Computed properties of Co2NiIrCu2 (P3m1)

Co2NiIrCu2 was derived from CoNiCu (P3m1; itself made from Co by substitution) by making a 1 + 1 superlattice of Ni and Ir (0001) planes.

We optimised the atoms and lattice with plane-wave PBEsol in GPAW, keeping the symmetry. We then ran SCAN (VASP) on the result. For comparison we relaxed it with the machine-learned potential PET-OMat-S.

Computing times, on virtual CPUs of a shared server
Method | k-points | One run
PBEsol (GPAW) | 16×16×3 | 1.9 min on 8 CPUs
SCAN (VASP) | 16×16×3 | not given
PET-OMat-S | n/a | under 1 s on 1 CPU
One run is the wall time to compute the 6-atom cell from scratch, at fixed geometry with those k-points, plus any analysis of its bands, orbitals and charges, which differs between methods.

The density of states is a broadened average over interpolated bands, and can be 20% or more from the value at the Fermi level itself. The spins were started parallel, and another order may lie lower. The k-mesh alone can make changes of about 3% in the density of states, so its trend here is hardly resolved.

{"space_group": "P3m1 (No. 156)", "abc_angstrom": [2.567, 2.567, 12.264], "angles": [90, 90, 120], "sites": [["Co", "1c", 0.6667, 0.3333, 0.1723], ["Co", "1c", 0.6667, 0.3333, 0.6583], ["Ir", "1a", 0, 0, 0.0048], ["Ni", "1a", 0, 0, 0.5026], ["Cu", "1b", 0.3333, 0.6667, 0.3378], ["Cu", "1b", 0.3333, 0.6667, 0.8241]]}

Property | PBEsol | PET-OMat-S | SCAN
Formation energy (eV/atom) | 0.119 | 0.101 | n/a
Spin moment per atom (μB) | 0.68 | n/a | 0.79
Volume per atom (Å³) | 11.66 | 12.06 | n/a
Bulk modulus (GPa) | n/a | 182 | n/a
Density of states within 0.4 eV of E_F (states/eV per atom) | 1.09 | n/a | 0.85

It has no band gap in PBEsol.

At 0 K, PET-OMat-S finds no imaginary vibration at the zone centre. In PBEsol it is unstable against its elements.